Relaxed structures: NbSi2

Biaxial strain was applied to NbSi2 in the (10-10) plane. Positive strain is tensile. The atoms and the rest of the lattice relaxed, so that the only stress is the imposed one.

NbSi2 (P6222), -1.5% biaxial strain in the (10-10) plane, relaxed in r2SCAN (VASP):
{"group": "C222", "cell": {"a": 4.721, "b": 8.354, "c": 6.477}, "sites": [["Nb", "2c", 0, 0.5, 0.5], ["Nb", "4k", 0.25, 0.25, 0.8341], ["Si", "4h", 0, 0.1582, 0.5], ["Si", "8l", 0.238, 0.0785, 0.1662]]}

NbSi2 (P6222), -1.5% biaxial strain in the (10-10) plane, relaxed in PBEsol (VASP):
{"group": "C222", "cell": {"a": 4.697, "b": 8.314, "c": 6.469}, "sites": [["Nb", "2c", 0, 0.5, 0.5], ["Nb", "4k", 0.25, 0.25, 0.8341], ["Si", "4h", 0, 0.1594, 0.5], ["Si", "8l", 0.2396, 0.0791, 0.1662]]}

NbSi2 (P6222), +1.5% biaxial strain in the (10-10) plane, relaxed in r2SCAN (VASP):
{"group": "C222", "cell": {"a": 4.865, "b": 8.257, "c": 6.674}, "sites": [["Nb", "2b", 0, 0.5, 0], ["Nb", "4k", 0.25, 0.25, 0.3327], ["Si", "4g", 0, 0.1588, 0], ["Si", "8l", 0.2373, 0.0799, 0.6671]]}

NbSi2 (P6222), +1.5% biaxial strain in the (10-10) plane, relaxed in PBEsol (VASP):
{"group": "C222", "cell": {"a": 4.84, "b": 8.213, "c": 6.666}, "sites": [["Nb", "2b", 0, 0.5, 0], ["Nb", "4k", 0.25, 0.25, 0.3327], ["Si", "4g", 0, 0.1599, 0], ["Si", "8l", 0.2391, 0.0804, 0.6672]]}

NbSi2 (P6222), +3% biaxial strain in the (10-10) plane, relaxed in r2SCAN (VASP):
{"group": "C222", "cell": {"a": 4.937, "b": 8.216, "c": 6.773}, "sites": [["Nb", "2b", 0, 0.5, 0], ["Nb", "4k", 0.25, 0.25, 0.3321], ["Si", "4g", 0, 0.1592, 0], ["Si", "8l", 0.2368, 0.0805, 0.6677]]}

NbSi2 (P6222), +3% biaxial strain in the (10-10) plane, relaxed in PBEsol (VASP):
{"group": "C222", "cell": {"a": 4.912, "b": 8.171, "c": 6.765}, "sites": [["Nb", "2c", 0, 0.5, 0.5], ["Nb", "4k", 0.25, 0.25, 0.8321], ["Si", "4h", 0, 0.1603, 0.5], ["Si", "8l", 0.2388, 0.081, 0.1677]]}

NbSi2 (P6222), +3% biaxial strain in the (10-10) plane, other dimensions held, relaxed in r2SCAN (VASP):
{"group": "C222", "cell": {"a": 4.937, "b": 8.302, "c": 6.773}, "sites": [["Nb", "2b", 0, 0.5, 0], ["Nb", "4k", 0.25, 0.25, 0.3324], ["Si", "4g", 0, 0.159, 0], ["Si", "8l", 0.2369, 0.0801, 0.6673]]}

NbSi2 (P6222), +3% biaxial strain in the (10-10) plane, other dimensions held, relaxed in PBEsol (VASP):
{"group": "C222", "cell": {"a": 4.912, "b": 8.26, "c": 6.765}, "sites": [["Nb", "2c", 0, 0.5, 0.5], ["Nb", "4k", 0.25, 0.25, 0.8324], ["Si", "4h", 0, 0.1601, 0.5], ["Si", "8l", 0.2389, 0.0806, 0.1674]]}
